Trigonal Pb3SnCd2Se6 from first principles

Pb3SnCd2Se6 was modelled from Pb3SnHg2Te6 (P3m1; itself made from PbTe by substitution) by replacing Hg by Cd, then rearranging the Sn and Pb atoms into a pattern of space group P-3m1, then replacing Te by Se.

We optimised the atoms and lattice with plane-wave r2SCAN in VASP, keeping the symmetry. We then ran the hybrid HSE06 (VASP) on the result. For comparison we relaxed it with PBEsol (VASP).

Computing times, on virtual CPUs of a shared Intel Xeon server
Method | k-points | One run
r2SCAN (VASP) | 6×6×1 | not given
r2SCAN (GPAW) | 6×6×1 | 40 min on 8 CPUs
PBEsol (VASP) | 6×6×1 | not given
HSE06 (VASP) | 3×3×1 | not given
One run is the wall time to compute the 24-atom cell from scratch, at fixed geometry with those k-points, plus any analysis of its bands, orbitals and charges, which differs between methods.

Spin-orbit coupling is left out of the properties listed below, though the crystal holds Pb.

The crystal is trigonal (P-3m1). Its primitive cell in extended XYZ format, in Å:
24
Lattice="4.2394 0 0 -2.1197 3.6715 0 0 0 41.4119" pbc="T T T"
Sn 0 2.448 18.98
Sn 0 0 15.509
Pb 0 2.448 39.781
Pb 0 0 5.152
Pb 0 0 25.675
Pb 0 2.448 8.814
Pb 0 2.448 29.336
Pb 0 0 36.119
Se 0 0 0.235
Se 0 0 20.738
Se 0 2.448 3.286
Se 0 2.448 23.803
Se 2.12 1.224 6.984
Se 2.12 1.224 27.504
Se 0 0 10.685
Se 0 0 31.202
Se 0 2.448 13.75
Se 0 2.448 34.253
Se 2.12 1.224 17.244
Se 2.12 1.224 37.95
Cd 2.12 1.224 1.761
Cd 2.12 1.224 22.284
Cd 2.12 1.224 12.204
Cd 2.12 1.224 32.727

At 0 K, the machine-learned potential MACE-MPA-0 finds no imaginary vibration at the zone centre.

Band gap (eV): r2SCAN gives 0.49, HSE06 gives 0.74, PBEsol gives 0.20
Formation energy (eV/atom): r2SCAN gives −0.615, PBEsol gives −0.495
Volume per atom (Å³): r2SCAN gives 26.86, PBEsol gives 25.95
Harmonic-mean electron mass (m_e): r2SCAN gives 0.227

In r2SCAN the gap is indirect; the conduction edge is mainly Pb p and Cd s.